Relaxed structures: InAlS3

One point defect at a time was put into InAlS3: Al vacancy; In vacancy; In interstitial. The perfect cell has 30 atoms. Its lattice was held, and the atoms relaxed.

A neutral Al vacancy in InAlS3 (P63/mmc), 30-atom cell, spin-polarized, relaxed in LDA (VASP):
{"group": "P-62m", "cell": {"a": 6.771, "c": 15.117}, "sites": [["Al", "2d", "1/3", "2/3", 0.5], ["Al", "3f", 0, 0.3356, 0], ["In", "6i", 0, 0.6735, 0.2515], ["S", "2e", 0, 0, 0.3403], ["S", "3f", 0, 0.6694, 0], ["S", "3g", 0, 0.6728, 0.5], ["S", "4h", "1/3", "2/3", 0.3385], ["S", "6i", 0, 0.3382, 0.1592]]}

A neutral In vacancy in InAlS3 (P63/mmc), 30-atom cell, spin-polarized, relaxed in LDA (VASP):
{"group": "P-31m", "cell": {"a": 6.771, "c": 15.117}, "sites": [["Al", "6k", 0, 0.3356, 0.7359], ["In", "1a", 0, 0, 0], ["In", "2c", "1/3", "2/3", 0], ["In", "2d", "1/3", "2/3", 0.5], ["S", "2e", 0, 0, 0.2442], ["S", "4h", "1/3", "2/3", 0.2406], ["S", "6k", 0, 0.3328, 0.9092], ["S", "6k", 0, 0.3333, 0.5863]]}

A neutral In interstitial in InAlS3 (P63/mmc), 30-atom cell, relaxed in LDA (VASP):
{"group": "P31m", "cell": {"a": 6.771, "c": 15.117}, "sites": [["Al", "3c", 0, 0.3447, 0.7582], ["Al", "3c", 0, 0.6553, 0.2419], ["In", "1a", 0, 0, 0], ["In", "1a", 0, 0, 0.415], ["In", "1a", 0, 0, 0.585], ["In", "2b", "1/3", "2/3", 0], ["In", "2b", "1/3", "2/3", 0.5], ["S", "1a", 0, 0, 0.249], ["S", "1a", 0, 0, 0.751], ["S", "2b", "1/3", "2/3", 0.2376], ["S", "2b", "1/3", "2/3", 0.7623], ["S", "3c", 0, 0.3302, 0.9133], ["S", "3c", 0, 0.3804, 0.5997], ["S", "3c", 0, 0.6195, 0.4003], ["S", "3c", 0, 0.6698, 0.0867]]}
